Relaxed structures: TaMoSe2Te2

Biaxial strain was applied to TaMoSe2Te2 in the (0001) plane. Positive strain is tensile. Indices refer to the conventional cell of the ordered crystal (P-6m2). The atoms and the rest of the lattice relaxed, so that the only stress is the imposed one.

TaMoSe2Te2 (P-6m2), +1.2% biaxial strain in the (0001) plane, relaxed in rev-vdW-DF2 (VASP):
{"group": "P-6m2", "cell": {"a": 3.504, "c": 13.456}, "sites": [["Mo", "1a", 0, 0, 0], ["Se", "2h", "1/3", "2/3", 0.1199], ["Ta", "1d", "1/3", "2/3", 0.5], ["Te", "2g", 0, 0, 0.3582]]}

TaMoSe2Te2 (P-6m2), +2.4% biaxial strain in the (0001) plane, relaxed in rev-vdW-DF2 (VASP):
{"group": "P-6m2", "cell": {"a": 3.545, "c": 13.374}, "sites": [["Mo", "1a", 0, 0, 0], ["Se", "2h", "1/3", "2/3", 0.1197], ["Ta", "1d", "1/3", "2/3", 0.5], ["Te", "2g", 0, 0, 0.3589]]}

TaMoSe2Te2 (P-6m2), +3.6% biaxial strain in the (0001) plane, relaxed in rev-vdW-DF2 (VASP):
{"group": "P-6m2", "cell": {"a": 3.587, "c": 13.302}, "sites": [["Mo", "1a", 0, 0, 0], ["Se", "2h", "1/3", "2/3", 0.1195], ["Ta", "1d", "1/3", "2/3", 0.5], ["Te", "2g", 0, 0, 0.3594]]}

TaMoSe2Te2 (P-6m2), +3.6% biaxial strain in the (0001) plane, other dimensions held, relaxed in rev-vdW-DF2 (VASP):
{"group": "P-6m2", "cell": {"a": 3.587, "c": 13.569}, "sites": [["Mo", "1a", 0, 0, 0], ["Se", "2h", "1/3", "2/3", 0.1173], ["Ta", "1d", "1/3", "2/3", 0.5], ["Te", "2g", 0, 0, 0.3619]]}
